Relaxed structures: HgS

In HgS, every S atom was replaced by Se or Te. Each began in the structure of HgS, and the atoms and the lattice relaxed within its symmetry.

HgS (P42/mnm), relaxed in MS0 (VASP):
{"group": "P4_2/mnm", "cell": {"a": 7.212, "c": 4.21}, "sites": [["Hg", "4f", 0.1873, 0.1873, 0], ["S", "4g", 0.1787, 0.8213, 0]]}

HgS (P42/mnm), relaxed in PBEsol+D3(BJ) (SIESTA):
{"group": "P4_2/mnm", "cell": {"a": 7.112, "c": 4.198}, "sites": [["Hg", "4f", 0.1862, 0.1862, 0], ["S", "4g", 0.1784, 0.8216, 0]]}

HgSe (P42/mnm), relaxed in MS0 (VASP):
{"group": "P4_2/mnm", "cell": {"a": 7.518, "c": 4.357}, "sites": [["Hg", "4f", 0.1847, 0.1847, 0], ["Se", "4g", 0.1785, 0.8215, 0]]}

HgSe (P42/mnm), relaxed in PBEsol+D3(BJ) (SIESTA):
{"group": "P4_2/mnm", "cell": {"a": 7.45, "c": 4.393}, "sites": [["Hg", "4f", 0.183, 0.183, 0], ["Se", "4g", 0.1798, 0.8202, 0]]}

HgTe (P42/mnm), relaxed in MS0 (VASP):
{"group": "P4_2/mnm", "cell": {"a": 7.947, "c": 4.589}, "sites": [["Hg", "4f", 0.1808, 0.1808, 0], ["Te", "4g", 0.1798, 0.8202, 0]]}

HgTe (P42/mnm), relaxed in PBEsol+D3(BJ) (SIESTA):
{"group": "P4_2/mnm", "cell": {"a": 7.888, "c": 4.661}, "sites": [["Hg", "4f", 0.1793, 0.1793, 0], ["Te", "4g", 0.1829, 0.8171, 0]]}

HgSe (P42/mnm), held on the lattice of HgS, relaxed in r2SCAN (VASP):
{"group": "P4_2/mnm", "cell": {"a": 7.213, "c": 4.227}, "sites": [["Hg", "4f", 0.1851, 0.1851, 0], ["Se", "4g", 0.1797, 0.8203, 0]]}

HgSe (P42/mnm), held on the lattice of HgS, relaxed in PBEsol (Quantum ESPRESSO):
{"group": "P4_2/mnm", "cell": {"a": 7.168, "c": 4.169}, "sites": [["Hg", "4f", 0.186, 0.186, 0], ["Se", "4g", 0.1769, 0.8231, 0]]}

HgSe (P42/mnm), held on the lattice of HgS, relaxed in MS0 (VASP):
{"group": "P4_2/mnm", "cell": {"a": 7.212, "c": 4.21}, "sites": [["Hg", "4f", 0.1853, 0.1853, 0], ["Se", "4g", 0.1789, 0.8211, 0]]}

HgSe (P42/mnm), held on the lattice of HgS, relaxed in PBEsol+D3(BJ) (SIESTA):
{"group": "P4_2/mnm", "cell": {"a": 7.112, "c": 4.198}, "sites": [["Hg", "4f", 0.1849, 0.1849, 0], ["Se", "4g", 0.1796, 0.8204, 0]]}
